Crystal record: TaRu2 (P-6m2)

TaRu2 was derived from MoRu2 (P-6m2; itself made from Ru by substitution) by replacing Mo by Ta.

How was it computed?
Structure relaxed by PBEsol in a DFT program. Relaxed separately: the hybrid HSE06.

Computing times, on virtual CPUs of a shared AMD EPYC server
Method | k-points | One run
PBEsol | 15×15×3 | 27 s on 1 CPU
r2SCAN | 15×15×3 | 44 s on 1 CPU
HSE06 | 12×12×3 | 36 s on 6 CPUs
One run is the wall time to compute the 6-atom cell from scratch, at fixed geometry with those k-points, plus any analysis of its bands, orbitals and charges, which differs between methods.

The plasma energy is the unscreened one, from the bands' slopes on the Fermi surface, which was sampled on a fine grid of its own, and not on the k-mesh. It is not the plasmon's energy, which is shifted by transitions between bands. Among metals that have been measured, Drude fits to optical data mostly come within 10% of such values for simple and noble metals. They are up to about 40% lower for transition metals and their compounds, and lower still for strongly correlated ones. The mean over directions is a root mean square, and can be far from the value in any one direction: here the values in the basal plane and along c differ by a factor of up to 1.8. Spin-orbit coupling can matter with Ta: in tests on metals with 5d elements, it lowered the plasma energy by 5% typically and 17% at most. The resistivity is only the part that phonons cause in a perfect, ordered crystal, by the Boltzmann equation with harmonic phonons and no thermal expansion. In tests, half of 74 compounds measured 1.1 to 2 times r2SCAN's value, or 1.2 to 2.1 times PBEsol's, in part from their defects. A quarter measured more, carbides often several times as much, and a few about a third less than was computed. Spin-orbit coupling is left out, and can matter with Ta: in tests with Ta, W, Re, Ir and Pt, leaving it out put the resistivity 4 to 36% low. The mean over directions is the inverse of the mean conductivity, and is near a polycrystal's value. HSE06 tends to make a metal's bands too wide and its moments too large, so a GGA is often nearer to measurement.

Where are the atoms?
Hexagonal, P-6m2 (No. 187), with a = 2.774 Å, c = 13.288 Å
Ta 2i (2/3, 1/3, 0.3320)
Ru 1e (2/3, 1/3, 0), 2g (0, 0, 0.1550), 1b (0, 0, 1/2)

What is known of its stability?
At 0 K, PBEsol finds no imaginary vibration in a supercell of 300 atoms, though r2SCAN in a DFT program finds an imaginary vibration in a supercell of 300 atoms, which may only come from too few k-points. In PBEsol it is unstable against its elements.

What does the calculation predict?
Property | PBEsol | HSE06
Formation energy (eV/atom) | 0.054 | 0.042
Volume per atom (Å³) | 14.76 | 14.80
Resistivity from phonons at 300 K (mean over directions), in μΩ cm | 31.7 | n/a
Drude plasma energy (mean over directions), in eV | 5.72 | n/a

It has no band gap in PBEsol, and the states at the Fermi level are mainly Ru d and Ta d. It has none in HSE06 either.